Relaxed structures: Ti8Si7Ge

One point defect at a time was put into Ti8Si7Ge: Ge-on-Si antisite (site 2 of 5); Si vacancy (site 3 of 5); Ti vacancy (next to 8 Si and 4 Ti). The perfect cell has 32 atoms. Its lattice was held, and the atoms relaxed.

A neutral Ge-on-Si antisite (site 2 of 5) in Ti8Si7Ge (P2/m), 32-atom cell, relaxed in PBE (Quantum ESPRESSO):
32
Lattice="4.2392 7.3131 0.0706 4.2392 -7.3131 0.0706 4.1235 0 -7.5663" pbc="T T T"
Ti 10.266 -3.65 -7.454
Ti 10.268 -0.007 -7.446
Ge 3.937 -0.005 -5.661
Si 8.176 -3.664 -5.59
Si 6.047 -1.868 -5.648
Ge 8.176 0.007 -5.59
Si 6.057 1.867 -5.625
Si 10.296 1.867 -5.555
Si 8.176 3.661 -5.59
Si 10.306 -1.868 -5.533
Ti 6.087 -3.65 -3.726
Ti 3.976 -1.848 -3.725
Ti 8.197 -1.848 -3.669
Ti 6.085 -0.007 -3.734
Ti 3.967 1.841 -3.73
Ti 8.205 1.855 -3.658
Ti 6.081 3.629 -3.702
Ti 10.319 0.028 -3.64
Si 3.913 3.645 -1.853
Si 6.115 -5.468 -1.807
Si 4.077 -3.669 -1.831
Si 6.115 -1.825 -1.807
Si 4.078 0.013 -1.831
Si 8.151 0.013 -1.783
Si 6.115 1.804 -1.807
Ge 6.115 5.49 -1.807
Ti 4.024 -5.472 0.045
Ti 1.911 0.028 0.026
Ti 4.025 1.855 0.044
Ti 4.015 5.465 0.04
Ti 4.032 -1.848 0.055
Ti 6.148 3.629 0.088

A neutral Si vacancy (site 3 of 5) in Ti8Si7Ge (P2/m), 32-atom cell, relaxed in PBE (Quantum ESPRESSO):
{"group": "C2/m", "cell": {"a": 8.48, "b": 14.626, "c": 8.617, "beta": 117.64}, "sites": [["Ge", "4i", 0.2452, 0.5, 0.9955], ["Si", "2c", 0, 0, 0.5], ["Si", "4e", 0.25, 0.25, 0], ["Si", "4g", 0, 0.126, 0], ["Si", "4g", 0, 0.3742, 0], ["Si", "4h", 0, 0.2493, 0.5], ["Si", "8j", 0.2478, 0.3734, 0.5], ["Ti", "4i", 0.1326, 0.5, 0.2601], ["Ti", "4i", 0.1328, 0, 0.2586], ["Ti", "8j", 0.1181, 0.3723, 0.7412], ["Ti", "8j", 0.1202, 0.1257, 0.7459], ["Ti", "8j", 0.1259, 0.2501, 0.2477]]}

A neutral Ti vacancy (next to 8 Si and 4 Ti) in Ti8Si7Ge (P2/m), 32-atom cell, relaxed in PBE (Quantum ESPRESSO):
31
Lattice="4.2392 7.3131 0.0706 4.2392 -7.3131 0.0706 4.1235 0 -7.5663" pbc="T T T"
Ti 10.284 3.657 -7.372
Si 8.233 -3.657 -5.592
Si 10.29 -1.929 -5.553
Si 6.045 -1.85 -5.601
Ge 3.941 0.01 -5.638
Ge 8.18 -0.01 -5.567
Si 6.051 1.929 -5.624
Si 8.112 3.657 -5.617
Si 10.284 1.85 -5.531
Ti 3.826 -1.89 -3.751
Ti 6.088 -3.657 -3.704
Ti 6.085 -0.057 -3.708
Ti 4.113 1.892 -3.695
Ti 8.065 1.89 -3.681
Ti 8.352 -1.892 -3.625
Ti 10.324 0.057 -3.637
Si 3.98 -0.004 -1.871
Si 6.129 -5.499 -1.833
Si 3.943 -3.657 -1.842
Si 6.129 -1.814 -1.833
Si 8.22 0.004 -1.801
Si 6.122 1.865 -1.799
Si 4.07 3.657 -1.812
Si 6.122 5.448 -1.799
Ti 4.017 -5.478 0.035
Ti 6.123 -3.657 -0.016
Ti 4.017 -1.835 0.035
Ti 1.903 0.008 0.022
Ti 4.025 1.846 0.04
Ti 4.025 5.467 0.04
Ti 6.143 -0.008 0.093
